Eu5Pb2P6 (Pbam)

The starting structure is that of Sr5Sn2P6 (Pbam), with Sr replaced by Eu, and Sn replaced by Pb.

VASP relaxed the atoms and the lattice in PBE+U, with PBE PAW potentials (P, Eu, Pb_d), a 520 eV cutoff, Gaussian smearing of 0.1 eV, U = 6 eV on Eu f and 2×2×6 k-points along the computed cell's own vectors. The spins are collinear and spin–orbit coupling is left out, so no moment has an orbital part. An atom's moment is the part within a sphere round it, so the atoms' moments needn't add up to the cell's. In a test, a search of spin orders like the one below ended with antiparallel spins for three in four known antiferromagnets, and with parallel ones for seven in eight ferromagnets.

Computing times, on virtual CPUs of a shared Intel Xeon server
Method | k-points | Work | Runs | Total CPU time
PBE+U (VASP) | 2×2×6 | 1 cell of 26 atoms, relaxed | 6 | 97 h
A total includes any relaxation, mostly from another method's geometry, and further runs for band edges, spin states, other properties or references, whose cells and meshes can differ.

The PBE+U formation energy is against the pure elements, each relaxed by the same method, and has no fitted corrections. In a test on known compounds, such values lay typically 0.05 eV per atom from measured enthalpies, and over 0.18 in one case of ten. It doesn't show whether the crystal is stable against other compounds.

The crystal is orthorhombic (Pbam). Its 26-atom cell in JSON:
{"lattice_angstrom": [[12.4452, 0.0, 0.0], [0.0, 13.2081, 0.0], [0.0, 0.0, 4.2833]], "species": ["P", "P", "P", "P", "P", "P", "P", "P", "P", "P", "P", "P", "Eu", "Eu", "Eu", "Eu", "Eu", "Eu", "Eu", "Eu", "Eu", "Eu", "Pb", "Pb", "Pb", "Pb"], "fractional": [[0.6254, 0.3013, 0.0], [0.0374, 0.5747, 0.5], [0.4626, 0.0747, 0.5], [0.5374, 0.9253, 0.5], [0.6597, 0.592, 0.5], [0.3403, 0.408, 0.5], [0.1597, 0.908, 0.5], [0.8403, 0.092, 0.5], [0.9626, 0.4253, 0.5], [0.8746, 0.8013, 0.0], [0.3746, 0.6987, 0.0], [0.1254, 0.1987, 0.0], [0.6501, 0.0755, 0.0], [0.6123, 0.7568, 0.0], [0.1501, 0.4245, 0.0], [0.8499, 0.5755, 0.0], [0.5, 0.5, 0.0], [0.0, 0.0, 0.0], [0.8877, 0.2568, 0.0], [0.1123, 0.7432, 0.0], [0.3877, 0.2432, 0.0], [0.3499, 0.9245, 0.0], [0.2842, 0.607, 0.5], [0.2158, 0.107, 0.5], [0.7842, 0.893, 0.5], [0.7158, 0.393, 0.5]]}

Spin moments in μB, in the same order of atoms:
PBE+U: −0.04 −0.05 −0.05 −0.05 −0.06 −0.06 −0.06 −0.06 −0.05 −0.04 −0.04 −0.04 6.71 6.72 6.71 6.71 6.70 6.70 6.72 6.72 6.72 6.71 0.00 0.00 0.00 0.00

Net spin moment of the 26-atom cell: PBE+U gives 69.69 μB
Formation energy: PBE+U gives −0.774 eV/atom
Volume: PBE+U gives 27.08 Å³ per atom

In PBE+U the state given has parallel spins, and no gap or one of under 0.1 eV. Its spins started with sizes of 7 μB on Eu. The crystal was first relaxed from a start with parallel spins, and two other patterns of signs were then tried at that geometry. The first state is the one given. The nearest other had antiparallel spins that don't cancel, with a net moment of 55.76 μB for this cell, and lay within 1 meV per atom of Eu of it, above or below. So small a difference leaves the true order open. The relaxation kept the symmetry of the atoms and their starting spins. Any distortions of under 0.02 Å were then averaged out.